Relaxed structures: SiC

One point defect at a time was put into SiC: Si vacancy (site 2 of 3); Si-on-C antisite (site 1 of 3); Si-on-C antisite (site 3 of 3). The perfect cell has 30 atoms. Its lattice was held, and the atoms relaxed.

A neutral Si vacancy (site 2 of 3) in SiC (C2), 30-atom cell, relaxed in PBEsol (VASP):
29
Lattice="3.1286 5.7822 0 6.2504 -2.8873 0 -1.5609 4.3348 -7.0318" pbc="T T T"
C 4.689 1.447 -6.891
C 4.659 4.348 -6.869
C 1.55 4.354 -6.883
C 1.598 7.216 -6.869
C 4.707 7.211 -6.883
Si 1.564 2.891 -5.751
Si 4.677 2.898 -5.727
Si 1.545 5.764 -5.684
Si 4.712 5.801 -5.684
Si 1.58 8.667 -5.727
C -0.002 2.894 -4.655
C 3.131 2.888 -4.655
C 6.235 2.895 -4.629
C 3.129 5.782 -4.577
C 6.273 5.782 -4.629
C 2.909 1.453 -3.929
C 0.22 4.329 -3.929
C 3.201 4.303 -3.721
C 6.254 4.339 -3.739
C 3.056 7.261 -3.721
Si 1.553 1.545 -2.757
Si 1.575 4.237 -2.757
Si 4.732 4.203 -2.624
Si 7.775 4.474 -2.624
Si 1.568 0.056 -0.897
Si 4.666 0.281 -0.933
Si 4.713 2.614 -0.933
Si 7.811 2.839 -0.897
Si 1.564 2.891 -0.788

A neutral Si-on-C antisite (site 1 of 3) in SiC (C2), 30-atom cell, relaxed in PBEsol (VASP):
30
Lattice="3.1286 5.7822 0 6.2504 -2.8873 0 -1.5609 4.3348 -7.0318" pbc="T T T"
C 1.719 4.313 -6.823
C 4.76 4.414 -6.808
C 1.497 7.15 -6.808
C 4.539 7.251 -6.823
Si 1.564 2.891 -5.698
Si 4.71 2.965 -5.67
Si 1.582 5.735 -5.689
Si 4.676 5.829 -5.689
Si 1.548 8.599 -5.67
C 0.008 2.871 -4.619
C 3.121 2.911 -4.619
C 6.286 2.857 -4.647
C 3.129 5.782 -4.58
C 6.222 5.82 -4.647
C 6.269 1.4 -3.782
C 3.11 1.495 -3.782
C 6.254 4.339 -3.832
C 3.109 4.356 -3.717
C 3.148 7.209 -3.717
Si 4.689 1.447 -2.728
Si 4.733 4.085 -2.737
Si 7.775 4.592 -2.737
Si 1.604 1.422 -2.643
Si 1.525 4.36 -2.643
Si 2.003 -0.182 -1.108
Si 7.376 3.077 -1.108
Si 1.564 2.891 -0.871
Si 4.81 0.095 -0.807
Si 4.569 2.8 -0.807
Si 3.129 5.782 -0.215

A neutral Si-on-C antisite (site 3 of 3) in SiC (C2), 30-atom cell, relaxed in PBEsol (VASP):
30
Lattice="3.1286 5.7822 0 6.2504 -2.8873 0 -1.5609 4.3348 -7.0318" pbc="T T T"
C 4.72 1.403 -6.917
C 1.535 4.381 -6.917
C 4.775 4.358 -6.918
C 1.566 7.227 -6.914
C 4.608 7.208 -6.918
Si 1.398 2.903 -5.829
Si 4.857 2.881 -5.829
Si 1.611 5.795 -5.758
Si 4.692 5.783 -5.758
Si 1.522 8.659 -5.758
C 6.334 2.837 -4.655
C -0.08 2.947 -4.655
C 6.224 5.632 -4.647
C 3.159 5.934 -4.647
Si 3.127 2.892 -4.389
C 6.252 1.448 -3.787
C 6.233 4.219 -3.835
C 3.15 7.347 -3.835
C 3.132 1.07 -3.638
C 3.122 4.714 -3.638
Si 7.817 4.339 -2.78
Si 4.715 1.208 -2.657
Si 1.559 1.495 -2.69
Si 4.696 4.289 -2.69
Si 1.54 4.575 -2.657
Si 4.643 2.76 -0.951
Si 1.612 3.024 -0.951
Si 1.563 0.001 -0.935
Si 4.718 -0.235 -0.751
Si 7.787 3.132 -0.751
